Relaxed structures: SnPb2SeTe2

Films of SnPb2SeTe2 with (11-20) faces were cut to different thicknesses. Each has the bulk's composition, and bare surfaces. Indices refer to the conventional cell of the ordered crystal (P-3m1). The in-plane lattice was held at the bulk's, and all atoms relaxed.

The (11-20) surface of SnPb2SeTe2 (P-3m1), 4.4 Å film, relaxed in r2SCAN (VASP):
12
Lattice="11.0118 0 0 0 7.7945 0 0 0 15.2157" pbc="T T F"
Te 3.686 1.243 6.57
Pb 9.227 1.428 6.598
Pb 1.785 6.367 6.598
Te 7.326 6.551 6.57
Sn 5.506 3.897 6.705
Se 0 3.897 6.935
Se 0 0 8.281
Sn 5.506 0 8.511
Pb 1.785 2.469 8.618
Te 7.326 2.654 8.645
Te 3.686 5.141 8.645
Pb 9.227 5.325 8.618

The (11-20) surface of SnPb2SeTe2 (P-3m1), 4.4 Å film, relaxed in PBEsol (Quantum ESPRESSO):
12
Lattice="10.8512 0 0 0 7.6846 0 0 0 15.2157" pbc="T T F"
Te 3.635 1.246 6.459
Te 7.216 6.439 6.459
Pb 9.085 1.373 6.711
Pb 1.766 6.312 6.711
Se 0 3.842 6.791
Sn 5.426 3.842 6.81
Se 0 0 8.424
Sn 5.426 0 8.405
Pb 1.766 2.47 8.505
Pb 9.085 5.215 8.505
Te 7.216 2.597 8.757
Te 3.635 5.088 8.757

The (11-20) surface of SnPb2SeTe2 (P-3m1), 6.6 Å film, relaxed in r2SCAN (VASP):
18
Lattice="11.0118 0 0 0 7.7945 0 0 0 17.4314" pbc="T T F"
Te 3.753 1.26 6.51
Te 7.259 6.534 6.51
Pb 9.395 1.437 6.628
Sn 5.506 3.897 6.553
Pb 1.617 6.358 6.628
Se 0 3.897 6.673
Se 0 0 8.716
Sn 5.506 0 8.716
Pb 1.881 2.536 8.716
Te 7.322 2.606 8.716
Te 3.69 5.188 8.716
Pb 9.131 5.259 8.716
Pb 9.395 1.437 10.803
Se 0 3.897 10.758
Pb 1.617 6.358 10.803
Te 3.753 1.26 10.921
Sn 5.506 3.897 10.879
Te 7.259 6.534 10.921

The (11-20) surface of SnPb2SeTe2 (P-3m1), 6.6 Å film, relaxed in PBEsol (Quantum ESPRESSO):
18
Lattice="10.8512 0 0 0 7.6846 0 0 0 17.4314" pbc="T T F"
Te 3.685 1.233 6.54
Te 7.166 6.452 6.54
Pb 9.218 1.356 6.649
Sn 5.426 3.842 6.585
Pb 1.633 6.329 6.649
Se 0 3.842 6.696
Se 0 0 8.716
Sn 5.426 0 8.716
Pb 1.798 2.538 8.716
Te 7.212 2.563 8.716
Te 3.64 5.121 8.716
Pb 9.053 5.146 8.716
Se 0 3.842 10.735
Pb 9.218 1.356 10.782
Sn 5.426 3.842 10.847
Pb 1.633 6.329 10.782
Te 3.685 1.233 10.891
Te 7.166 6.452 10.891

The (11-20) surface of SnPb2SeTe2 (P-3m1), 8.9 Å film, relaxed in r2SCAN (VASP):
24
Lattice="11.0118 0 0 0 7.7945 0 0 0 19.6472" pbc="T T F"
Te 3.655 1.281 6.339
Te 7.357 6.514 6.339
Pb 9.305 1.353 6.601
Se 0 3.897 6.607
Sn 5.506 3.897 6.585
Pb 1.707 6.442 6.601
Sn 5.506 0 8.268
Pb 1.776 2.555 8.42
Pb 9.236 5.24 8.42
Se 0 0 8.473
Te 7.31 2.623 8.557
Te 3.701 5.171 8.557
Te 3.701 1.274 11.09
Te 7.31 6.52 11.09
Pb 9.236 1.342 11.227
Se 0 3.897 11.174
Pb 1.776 6.452 11.227
Sn 5.506 3.897 11.379
Se 0 0 13.04
Pb 1.707 2.544 13.046
Pb 9.305 5.25 13.046
Sn 5.506 0 13.063
Te 7.357 2.616 13.308
Te 3.655 5.178 13.308

The (11-20) surface of SnPb2SeTe2 (P-3m1), 8.9 Å film, relaxed in PBEsol (Quantum ESPRESSO):
24
Lattice="10.8512 0 0 0 7.6846 0 0 0 19.6472" pbc="T T F"
Te 3.604 1.27 6.368
Te 7.248 6.415 6.368
Se 0 3.842 6.572
Sn 5.426 3.842 6.72
Pb 9.156 1.316 6.759
Pb 1.695 6.369 6.759
Sn 5.426 0 8.319
Pb 1.732 2.541 8.431
Pb 9.119 5.144 8.431
Se 0 0 8.652
Te 7.193 2.585 8.719
Te 3.658 5.099 8.719
Te 3.658 1.257 10.928
Te 7.193 6.427 10.928
Se 0 3.842 10.995
Pb 9.119 1.301 11.216
Pb 1.732 6.383 11.216
Sn 5.426 3.842 11.328
Sn 5.426 0 12.927
Pb 1.695 2.526 12.888
Pb 9.156 5.158 12.888
Se 0 0 13.075
Te 7.248 2.573 13.279
Te 3.604 5.112 13.279
